Crystal record: LaPrZn6Si4 (P6/mmm)

This crystal was built from LaZn3Si2 (P6/mmm; itself made from LaRu3Si2 by substitution) by replacing 50% of the La by Pr in an ordered pattern.

PBEsol: plane-wave DFT, gave the structure
PET-OMat-S: machine-learned potential, relaxed for itself

Computing times, on virtual CPUs of a shared Intel Xeon (Granite Rapids) server
Method | k-points | One run
PBEsol | 7×7×4 | 2.4 min on 2 CPUs
PET-OMat-S | n/a | under 1 s on 1 CPU
One run is the wall time to compute the 12-atom cell from scratch, at fixed geometry with those k-points, plus any analysis of its bands, orbitals and charges, which differs between methods.

PBEsol: Without U the 4f levels lie too near the Fermi level. Bulk LaPrZn6Si4 was computed with parallel spins. At its relaxed geometry under PBEsol, the lower of two antiparallel starts ends within 15 meV per magnetic atom, so the true order is left open.

Property | Method and value
Formation energy (eV/atom) | PBEsol gives −0.196, PET-OMat-S gives −0.170
Spin moment per atom (μB) | PBEsol gives 0.19
Volume per atom (Å³) | PBEsol gives 17.27, PET-OMat-S gives 18.42
Bulk modulus (GPa) | PET-OMat-S gives 77

It has no band gap in PBEsol.

At 0 K, PET-OMat-S finds it unstable, with imaginary vibration in a supercell of 48 atoms (down to 27i cm⁻¹).

The crystal is hexagonal (P6/mmm). Its primitive cell in extended XYZ format, in Å:
12
Lattice="5.4598 0 0 -2.7299 4.7283 0 0 0 8.0261" pbc="T T T"
Si 0 3.152 0
Si 0 3.152 4.013
Si 2.73 1.576 0
Si 2.73 1.576 4.013
Zn -1.365 2.364 1.996
Zn -1.365 2.364 6.03
Zn 1.365 2.364 1.996
Zn 1.365 2.364 6.03
Zn 2.73 0 1.996
Zn 2.73 0 6.03
Pr 0 0 0
La 0 0 4.013